Trigonal CsGeBiI6 from first principles

CsGeBiI6 was derived from CsGeBiBr6 (P312) by replacing Br by I.

How was it computed?
Our DFT code relaxed the cell in PBEsol, with our DFT code's soft PAW datasets, plane waves to 420 eV, Gaussian smearing of 0.02 eV. A copy was also relaxed with the hybrid HSE06 (our DFT code) and the machine-learned potential PET-OMAD-S.

Computing times, on virtual CPUs of a shared AMD EPYC server
Method | k-points | One run
PBEsol (our DFT code) | 4×4×3 | 43 s on 1 CPU
r2SCAN (our DFT code) | 4×4×3 | 56 s on 1 CPU
mBEEF (VASP) | 4×4×3 | not given
HSE06 (our DFT code) | 3×3×2 | 79 s on 2 CPUs
HISS (our DFT code) | 3×3×2 | 81 s on 2 CPUs
PET-OMAD-S | n/a | under 1 s on 1 CPU
One run is the wall time to compute the 9-atom cell from scratch, at fixed geometry with those k-points, plus any analysis of its bands, orbitals and charges, which differs between methods. Semilocal runs correct the energies, forces and stresses of HSE06 (our DFT code) and HISS (our DFT code) for a coarse k-mesh, and a single run's time leaves them out.

Spin-orbit coupling is left out of the properties listed below, though the crystal holds Bi and I. The formation energy's elemental references include the I2 molecule. The HSE06 k-mesh is coarse, which can put its gap about 0.05 eV off.

Where are the atoms?
data_CsGeBiI6
_symmetry_space_group_name_H-M 'P312'
_symmetry_Int_Tables_number 149
_cell_length_a 7.699
_cell_length_b 7.699
_cell_length_c 8.61
_cell_angle_alpha 90
_cell_angle_beta 90
_cell_angle_gamma 120
loop_
_atom_site_label
_atom_site_fract_x
_atom_site_fract_y
_atom_site_fract_z
Ge1 0.6667 0.3333 0.5
I1 0.6376 0.0096 0.294
Cs1 0 0 0
Bi1 0.3333 0.6667 0.5

What does the calculation predict?
Band gap (eV): PBEsol gives 2.38, HSE06 gives 3.11
Formation energy (eV/atom): PBEsol gives −0.854, HSE06 gives −0.804, PET-OMAD-S gives −0.811
Volume per atom (Å³): PBEsol gives 49.11, HSE06 gives 51.91, PET-OMAD-S gives 49.01
Bulk modulus (GPa): PBEsol gives 9, HSE06 gives 9, PET-OMAD-S gives 9

In PBEsol the gap is nearly direct; the valence edge is mainly I p and Ge s; the conduction edge is mainly Bi p and I p.

What is known of its stability?
At 0 K, PBEsol finds a vibration that is very soft or unstable, though PBEsol in the program GPAW finds no imaginary vibration at the zone centre.